Crystal record: La2Cl3I3 (Amm2)

The starting structure is that of LaI3 (Cmcm), with half of the I replaced by Cl in one ordered arrangement.

We optimised the atoms and lattice with plane-wave PBE+D3(BJ) in our DFT code, keeping the symmetry. We then ran G0W0@PBE (VASP) on the result. For comparison we relaxed it with the machine-learned potential MACE-MPA-0+D3(BJ).

The G0W0@PBE gap is rough, as its k-mesh is coarse. Spin-orbit coupling is left out of the properties listed below, though the crystal holds I. The formation energy's elemental references include the I2 molecule.

The crystal is orthorhombic, Amm2 (No. 38), with a = 9.450 Å, b = 4.311 Å, c = 12.342 Å. Its sites are Cl 4c (0.181, 0, 0.3493), 2b (1/2, 0, 0.9186); I 4c (0.311, 0, 0.6383), 2a (0, 0, 0.0657); La 2a (0, 0, 0.7661), 2b (1/2, 0, 0.2744).

At 0 K, PBE+D3(BJ) finds no imaginary vibration at the zone centre.

Property | PBE+D3(BJ) | G0W0@PBE | MACE-MPA-0+D3(BJ)
Band gap (eV) | 1.88 | 4.86 | n/a
Formation energy (eV/atom) | −2.204 | n/a | −2.267
Volume per atom (Å³) | 31.43 | n/a | 31.84
Mean static permittivity | 11.3 | n/a | n/a
Bulk modulus (GPa) | 26 | n/a | 25

In PBE+D3(BJ) the gap is direct; the valence edge is mainly I p; the conduction edge is mainly La d and La f. The hybrid HSE06@PBE in the program GPAW has no result, as it didn't converge within the allowed steps.

Computing times, on virtual CPUs of a shared Intel Xeon (Granite Rapids) server
Method | k-points | One run
PBE+D3(BJ) (our DFT code) | 3×6×6 | 1.8 min on 1 CPU
r2SCAN+D4 (our DFT code) | 3×6×6 | 82 s on 1 CPU
HSEsol (our DFT code) | 2×4×4 | 5.9 min on 2 CPUs
G0W0@PBE (VASP) | 1×3×3 | not given
MACE-MPA-0+D3(BJ) | n/a | under 1 s on 1 CPU
One run is the wall time to compute the 8-atom cell from scratch, at fixed geometry with those k-points, plus any analysis of its bands, orbitals and charges, which differs between methods.